Relaxed structures: TiSnPt2S8

One point defect at a time was put into TiSnPt2S8: Sn-on-S antisite (site 4 of 4); S-on-Pt antisite (site 2 of 2). The perfect cell has 24 atoms. Its lattice was held, and the atoms relaxed.

TiSnPt2S8 (P2/m), relaxed in r2SCAN+rVV10:
{"group": "P2/m", "cell": {"a": 6.201, "b": 3.544, "c": 10.891, "beta": 90.08}, "sites": [["Pt", "1a", 0, 0, 0], ["Pt", "1e", 0.5, 0.5, 0], ["S", "2m", 0.3321, 0, 0.8881], ["S", "2m", 0.3477, 0, 0.371], ["S", "2n", 0.1681, 0.5, 0.1122], ["S", "2n", 0.1788, 0.5, 0.6322], ["Sn", "1c", 0, 0, 0.5], ["Ti", "1h", 0.5, 0.5, 0.5]]}

A neutral Sn-on-S antisite (site 4 of 4) in TiSnPt2S8 (P2/m), 24-atom cell, spin-polarized, relaxed in r2SCAN+rVV10:
24
Lattice="0 -7.088 0 6.2015 -3.544 -0.0006 -0.0144 3.544 10.8908" pbc="T T T"
S 1.06 -5.272 1.086
S 4.137 -3.544 1.113
S 1.06 -1.816 1.086
S 4.092 -7.088 1.38
S 5.084 -5.344 4.116
S 5.084 -1.744 4.116
S 2.147 0 4.126
S 2.059 -3.544 4.201
Ti 3.121 -5.279 5.473
Ti 3.121 -1.809 5.473
Sn 0.016 0 5.52
Sn 6.133 -7.088 5.657
S 4.075 -3.544 6.91
S 3.964 0 6.998
S 1.182 -5.365 7.059
S 1.182 -1.723 7.059
Sn 1.971 0 9.108
S 5.136 -5.319 9.601
S 2.075 -3.544 9.614
S 5.136 -1.769 9.601
Pt 3.124 -5.301 10.798
Pt -0.001 -3.544 10.807
Pt 6.133 -3.544 10.763
Pt 3.124 -1.787 10.798

A neutral Sn-on-S antisite (site 4 of 4) in TiSnPt2S8 (P2/m), 24-atom cell, spin-polarized, relaxed in rVV10:
24
Lattice="0 -7.2144 0 6.3209 -3.6072 -0.0066 -0.0253 3.6072 10.7514" pbc="T T T"
S 1.098 -5.37 1.17
S 4.234 -3.607 1.19
S 1.098 -1.844 1.17
S 4.206 -7.214 1.462
S 5.108 -5.442 3.944
S 5.108 -1.773 3.944
S 2.195 0 3.983
S 2.1 -3.607 4.051
Ti 3.151 -5.359 5.348
Ti 3.151 -1.855 5.348
Sn -0.001 0 5.366
Sn 6.218 -7.214 5.502
S 4.126 -3.607 6.787
S 1.208 -5.45 6.94
S 1.208 -1.764 6.94
S 4.011 0 6.879
Sn 2.022 0 8.979
S 5.237 -5.408 9.507
S 2.123 -3.607 9.523
S 5.237 -1.806 9.507
Pt 3.193 -5.391 10.738
Pt 0.004 -3.607 10.732
Pt 6.263 -3.607 10.693
Pt 3.193 -1.824 10.738

A neutral S-on-Pt antisite (site 2 of 2) in TiSnPt2S8 (P2/m), 24-atom cell, relaxed in r2SCAN+rVV10:
{"group": "C2/m", "cell": {"a": 12.403, "b": 7.088, "c": 12.525, "beta": 119.6}, "sites": [["Pt", "2a", 0, 0, 0], ["Pt", "4e", 0.25, 0.25, 0], ["S", "2b", 0, 0.5, 0], ["S", "4i", 0.0234, 0.5, 0.3677], ["S", "4i", 0.0235, 0, 0.3678], ["S", "4i", 0.2221, 0, 0.1125], ["S", "4i", 0.2276, 0.5, 0.1163], ["S", "8j", 0.0276, 0.2452, 0.884], ["S", "8j", 0.238, 0.2488, 0.6288], ["Sn", "4h", 0, 0.2507, 0.5], ["Ti", "4i", 0.25, 0.5, 0.5052]]}

A neutral S-on-Pt antisite (site 2 of 2) in TiSnPt2S8 (P2/m), 24-atom cell, relaxed in rVV10:
{"group": "C2/m", "cell": {"a": 12.642, "b": 7.214, "c": 12.453, "beta": 120.31}, "sites": [["Pt", "2b", 0, 0.5, 0], ["Pt", "4e", 0.25, 0.25, 0], ["S", "2a", 0, 0, 0], ["S", "4i", 0.0239, 0.5, 0.3642], ["S", "4i", 0.0239, 0, 0.3644], ["S", "4i", 0.2236, 0.5, 0.1159], ["S", "4i", 0.2298, 0, 0.12], ["S", "8j", 0.0264, 0.2555, 0.8806], ["S", "8j", 0.2407, 0.2519, 0.6318], ["Sn", "4h", 0, 0.2486, 0.5], ["Ti", "4i", 0.2498, 0.5, 0.4896]]}
